Tetragonal La3Cu2O7 from first principles

La3Cu2O7 was modelled from La3Ni2O7 (I4/mmm) by replacing Ni by Pd, then replacing Pd by Cu.

Method
Structure relaxed by r2SCAN in our DFT code. Also run on that structure: the hybrid HSE06 (our DFT code). Relaxed separately: PBEsol (our DFT code) and the machine-learned potential CHGNet 0.3.0.

Computing times, on virtual CPUs of a shared AMD EPYC server
Method | k-points | One run
r2SCAN (our DFT code) | 7×7×7 | 75 s on 1 CPU
r2SCAN (VASP) | 7×7×7 | not given
PBEsol (our DFT code) | 7×7×7 | 45 s on 1 CPU
mBEEF (VASP) | 7×7×7 | not given
r2SCAN (our DFT code, second run) | 7×7×7 | 50 s on 1 CPU
HSE06 (our DFT code) | 7×7×7 | 2.6 min on 8 CPUs
CHGNet 0.3.0 | n/a | under 1 s on 1 CPU
PBEsol+DMFT (w2dynamics) | 10×10×10 | not given
One run is the wall time to compute the 12-atom cell from scratch, at fixed geometry with those k-points, plus any analysis of its bands, orbitals and charges, which differs between methods. DMFT's k-points and times are for primitive cells, which can have fewer atoms, and one run covers its bands and all the iterations of its loop.

A machine-learned potential finds that this structure, once disturbed, distorts and gains at least 10 meV per atom. HSE06 tends to make a metal's bands too wide and its moments too large, so a GGA is often nearer to measurement. The density of states is a broadened average over interpolated bands, and can be 20% or more from the value at the Fermi level itself.

Properties
Formation energy (eV/atom): r2SCAN gives −2.587, PBEsol gives −2.410
Volume per atom (Å³): r2SCAN gives 12.56, PBEsol gives 12.30, CHGNet 0.3.0 gives 12.78
Bulk modulus (GPa): PBEsol gives 174, CHGNet 0.3.0 gives 153
Density of states within 0.4 eV of E_F (states/eV per atom): r2SCAN gives 0.20, HSE06 gives 0.16, PBEsol gives 0.20
Shear modulus (GPa): PBEsol gives 74, CHGNet 0.3.0 gives 46
Debye temperature from elasticity (K): PBEsol gives 457, CHGNet 0.3.0 gives 364

It has no band gap in r2SCAN, and the states at the Fermi level are mainly Cu d and O p. It has none in HSE06 either. Dynamical mean-field theory (PBEsol+DMFT in w2dynamics; U = 9.4 eV and J = 0.98 eV on Cu d; a static U of 8 eV on O p; no 4f states) describes the paramagnet at 600 K. Such results depend on U and J, and some true Mott insulators stay metals. The paramagnet is a Fermi liquid. It has a mass enhancement of 1.7 and no large unscreened d moment.

Stability
At 0 K, PBEsol finds no imaginary vibration at the zone centre, though CHGNet 0.3.0 finds it unstable, with imaginary vibration at the zone centre (down to 54i cm⁻¹).

Structure
data_La3Cu2O7
_symmetry_space_group_name_H-M 'I4/mmm'
_symmetry_Int_Tables_number 139
_cell_length_a 3.844
_cell_length_b 3.844
_cell_length_c 20.411
_cell_angle_alpha 90
_cell_angle_beta 90
_cell_angle_gamma 90
loop_
_atom_site_label
_atom_site_fract_x
_atom_site_fract_y
_atom_site_fract_z
O1 0 0 0.5
O2 0 0 0.2943
O3 0 0.5 0.0962
Cu1 0 0 0.4031
La1 0 0 0
La2 0 0 0.1789